Relaxed structures: TlBi2

In TlBi2, every Bi atom was replaced by As or Sb. Each began in the structure of TlBi2, and the atoms and the lattice relaxed within its symmetry.

TlBi2 (P6/mmm), relaxed in r2SCAN (VASP):
{"group": "P6/mmm", "cell": {"a": 5.694, "c": 3.442}, "sites": [["Bi", "2d", "1/3", "2/3", 0.5], ["Tl", "1a", 0, 0, 0]]}

TlBi2 (P6/mmm), relaxed in TPSS (VASP):
{"group": "P6/mmm", "cell": {"a": 5.67, "c": 3.419}, "sites": [["Bi", "2d", "1/3", "2/3", 0.5], ["Tl", "1a", 0, 0, 0]]}

TlBi2 (P6/mmm), relaxed in LDA (CP2K):
{"group": "P6/mmm", "cell": {"a": 5.619, "c": 3.309}, "sites": [["Bi", "2d", "1/3", "2/3", 0.5], ["Tl", "1a", 0, 0, 0]]}

TlAs2 (P6/mmm), unstable to distortion according to a learned potential, relaxed in PBEsol (GPAW):
{"group": "P6/mmm", "cell": {"a": 4.983, "c": 3.059}, "sites": [["As", "2d", "1/3", "2/3", 0.5], ["Tl", "1a", 0, 0, 0]]}

TlAs2 (P6/mmm), unstable to distortion according to a learned potential, relaxed in TPSS (VASP):
{"group": "P6/mmm", "cell": {"a": 5.044, "c": 3.127}, "sites": [["As", "2d", "1/3", "2/3", 0.5], ["Tl", "1a", 0, 0, 0]]}

TlAs2 (P6/mmm), unstable to distortion according to a learned potential, relaxed in LDA (CP2K):
{"group": "P6/mmm", "cell": {"a": 4.957, "c": 3.048}, "sites": [["As", "2d", "1/3", "2/3", 0.5], ["Tl", "1a", 0, 0, 0]]}

TlSb2 (P6/mmm), unstable to distortion according to a learned potential, relaxed in PBEsol (GPAW):
{"group": "P6/mmm", "cell": {"a": 5.453, "c": 3.197}, "sites": [["Sb", "2d", "1/3", "2/3", 0.5], ["Tl", "1a", 0, 0, 0]]}

TlSb2 (P6/mmm), unstable to distortion according to a learned potential, relaxed in TPSS (VASP):
{"group": "P6/mmm", "cell": {"a": 5.518, "c": 3.26}, "sites": [["Sb", "2d", "1/3", "2/3", 0.5], ["Tl", "1a", 0, 0, 0]]}

TlSb2 (P6/mmm), unstable to distortion according to a learned potential, relaxed in LDA (CP2K):
{"group": "P6/mmm", "cell": {"a": 5.483, "c": 3.165}, "sites": [["Sb", "2d", "1/3", "2/3", 0.5], ["Tl", "1a", 0, 0, 0]]}

TlSb2 (P6/mmm), held on the lattice of TlBi2, relaxed in r2SCAN (VASP):
{"group": "P6/mmm", "cell": {"a": 5.694, "c": 3.442}, "sites": [["Sb", "2d", "1/3", "2/3", 0.5], ["Tl", "1a", 0, 0, 0]]}

TlSb2 (P6/mmm), held on the lattice of TlBi2, relaxed in PBEsol (GPAW):
{"group": "P6/mmm", "cell": {"a": 5.619, "c": 3.356}, "sites": [["Sb", "2d", "1/3", "2/3", 0.5], ["Tl", "1a", 0, 0, 0]]}

TlSb2 (P6/mmm), held on the lattice of TlBi2, relaxed in TPSS (VASP):
{"group": "P6/mmm", "cell": {"a": 5.671, "c": 3.419}, "sites": [["Sb", "2d", "1/3", "2/3", 0.5], ["Tl", "1a", 0, 0, 0]]}

TlSb2 (P6/mmm), held on the lattice of TlBi2, relaxed in LDA (CP2K):
{"group": "P6/mmm", "cell": {"a": 5.619, "c": 3.309}, "sites": [["Sb", "2d", "1/3", "2/3", 0.5], ["Tl", "1a", 0, 0, 0]]}
